Relaxed structures: Cs2ClBr

In Cs2ClBr, every Cs atom was replaced by K, Rb or Tl. Each began in the structure of Cs2ClBr, and the atoms and the lattice relaxed within its symmetry.

K2ClBr (P4mm), relaxed in PBE (Quantum ESPRESSO):
{"group": "P4mm", "cell": {"a": 3.925, "c": 23.563}, "sites": [["Br", "1b", 0.5, 0.5, 0.0799], ["Br", "1b", 0.5, 0.5, 0.2518], ["Br", "1b", 0.5, 0.5, 0.585], ["Cl", "1b", 0.5, 0.5, 0.4183], ["Cl", "1b", 0.5, 0.5, 0.7518], ["Cl", "1b", 0.5, 0.5, 0.9132], ["K", "1a", 0, 0, 0.1659], ["K", "1a", 0, 0, 0.3379], ["K", "1a", 0, 0, 0.4988], ["K", "1a", 0, 0, 0.6713], ["K", "1a", 0, 0, 0.8325], ["K", "1a", 0, 0, 0.9936]]}

Rb2ClBr (P4mm), relaxed in PBE (Quantum ESPRESSO):
{"group": "P4mm", "cell": {"a": 4.098, "c": 24.611}, "sites": [["Br", "1b", 0.5, 0.5, 0.08], ["Br", "1b", 0.5, 0.5, 0.2517], ["Br", "1b", 0.5, 0.5, 0.5849], ["Cl", "1b", 0.5, 0.5, 0.4183], ["Cl", "1b", 0.5, 0.5, 0.7517], ["Cl", "1b", 0.5, 0.5, 0.9134], ["Rb", "1a", 0, 0, 0.1659], ["Rb", "1a", 0, 0, 0.3378], ["Rb", "1a", 0, 0, 0.4988], ["Rb", "1a", 0, 0, 0.6711], ["Rb", "1a", 0, 0, 0.8325], ["Rb", "1a", 0, 0, 0.9939]]}

Tl2ClBr (P4mm), held on the lattice of Cs2ClBr, relaxed in PBE (Quantum ESPRESSO):
{"group": "P4mm", "cell": {"a": 4.291, "c": 25.794}, "sites": [["Br", "1b", 0.5, 0.5, 0.0984], ["Br", "1b", 0.5, 0.5, 0.268], ["Br", "1b", 0.5, 0.5, 0.6012], ["Cl", "1b", 0.5, 0.5, 0.4367], ["Cl", "1b", 0.5, 0.5, 0.7697], ["Cl", "1b", 0.5, 0.5, 0.9339], ["Tl", "1a", 0, 0, 0.1499], ["Tl", "1a", 0, 0, 0.3195], ["Tl", "1a", 0, 0, 0.48], ["Tl", "1a", 0, 0, 0.6528], ["Tl", "1a", 0, 0, 0.8128], ["Tl", "1a", 0, 0, 0.9771]]}
